Relaxed structures from a DFT study of InP (F-43m) with Sn on 3.12% of the In sites (6.1×10²⁰ cm⁻³); periodic array of neutral dopants, at the undoped r2SCAN+rVV10 lattice

They can include metastable forms, forms that only their symmetry keeps from distorting, and reference structures, such as a clean host or a free molecule. Many lattices were held, and may come from another functional.

A doped cell (31 In, 32 P and 1 Sn atoms), relaxed in r2SCAN on the undoped crystal's lattice:
64
Lattice="11.7714 0 0 0 11.7714 0 0 0 11.7714" pbc="T T T"
Sn 0 0 0
In 5.886 0 0
In 8.817 2.954 0.008
In 0 5.886 0
In 5.886 5.886 0
In 2.954 8.817 0.008
P 1.487 1.487 1.487
P 7.356 1.472 1.472
P 4.416 4.416 1.473
P 10.3 4.416 1.472
P 1.472 7.356 1.472
P 7.355 7.355 1.473
P 4.416 10.3 1.472
P 10.285 10.285 1.487
In 5.883 2.944 2.944
In 2.944 5.883 2.944
In 8.827 5.888 2.944
In 5.888 8.827 2.944
In 8.817 0.008 2.954
In 11.764 2.954 2.954
In 0.008 8.817 2.954
In 2.954 11.764 2.954
P 4.416 1.473 4.416
P 10.3 1.472 4.416
P 1.473 4.416 4.416
P 7.358 4.413 4.413
P 4.413 7.358 4.413
P 10.298 7.355 4.416
P 1.472 10.3 4.416
P 7.355 10.298 4.416
In 0 0 5.886
In 5.886 0 5.886
In 2.944 2.944 5.883
In 8.827 2.944 5.888
In 0 5.886 5.886
In 5.886 5.886 5.886
In 2.944 8.827 5.888
In 8.827 8.827 5.883
P 1.472 1.472 7.356
P 7.355 1.473 7.355
P 4.413 4.413 7.358
P 10.298 4.416 7.355
P 1.473 7.355 7.355
P 7.358 7.358 7.358
P 4.416 10.298 7.355
P 10.3 10.3 7.356
In 2.954 0.008 8.817
In 5.888 2.944 8.827
In 0.008 2.954 8.817
In 2.944 5.888 8.827
In 8.827 5.883 8.827
In 5.883 8.827 8.827
In 11.764 8.817 8.817
In 8.817 11.764 8.817
P 4.416 1.472 10.3
P 10.285 1.487 10.285
P 1.472 4.416 10.3
P 7.355 4.416 10.298
P 4.416 7.355 10.298
P 10.3 7.356 10.3
P 1.487 10.285 10.285
P 7.356 10.3 10.3
In 2.954 2.954 11.764
In 8.817 8.817 11.764
